SrCaO2 (P-6m2)

This crystal was built from BaCaO2 (P-6m2; itself made from BaO by substitution) by replacing Ba by Sr.

VASP relaxed the cell in PBEsol, with PBE PAW potentials (O, Ca_sv, Sr_sv), a 520 eV cutoff, Gaussian smearing of 0.02 eV. That geometry also served for G0W0@PBE (VASP). A copy was also relaxed with the machine-learned potential MACE-MPA-0 and r2SCAN+D3(BJ) (GPAW).

Computing times, on virtual CPUs of a shared server
Method | k-points | One run
PBEsol (VASP) | 9×9×4 | not given
r2SCAN+D3(BJ) (GPAW) | 9×9×4 | 2 min on 2 CPUs
HSE06@PBE (GPAW) | 5×5×3 | 59 s on 2 CPUs
G0W0@PBE (VASP) | 4×4×2 | not given
MACE-MPA-0 | n/a | under 1 s on 1 CPU
One run is the wall time to compute the 4-atom cell from scratch, at fixed geometry with those k-points, plus any analysis of its bands, orbitals and charges, which differs between methods.

The G0W0@PBE gap is rough, as its k-mesh is coarse.

{"space_group": "P-6m2 (No. 187)", "abc_angstrom": [3.412, 3.412, 5.984], "angles": [90, 90, 120], "sites": [["O", "2i", 0.6667, 0.3333, 0.2611], ["Ca", "1d", 0.3333, 0.6667, 0.5], ["Sr", "1a", 0, 0, 0]]}

Sr has 6 O at 2.51 Å; Ca has 6 O at 2.43 Å.

Property | Method and value
Band gap (eV) | PBEsol gives 3.00, G0W0@PBE gives 4.81, r2SCAN+D3(BJ) gives 3.62
Formation energy (eV/atom) | PBEsol gives −2.822, MACE-MPA-0 gives −2.851, r2SCAN+D3(BJ) gives −3.009
Volume per atom (Å³) | PBEsol gives 15.09, MACE-MPA-0 gives 15.93, r2SCAN+D3(BJ) gives 15.22
Mean static permittivity | PBEsol gives 14.4
Bulk modulus (GPa) | PBEsol gives 99, MACE-MPA-0 gives 95
Harmonic-mean electron mass (m_e) | PBEsol gives 0.736, r2SCAN+D3(BJ) gives 0.777

In PBEsol the gap is indirect; the valence edge is mainly O p; the conduction edge is mainly Sr d and Ca d. mBJ in the program VASP has no result, as it failed a test of convergence.

At 0 K, PBEsol finds no imaginary vibration at the zone centre.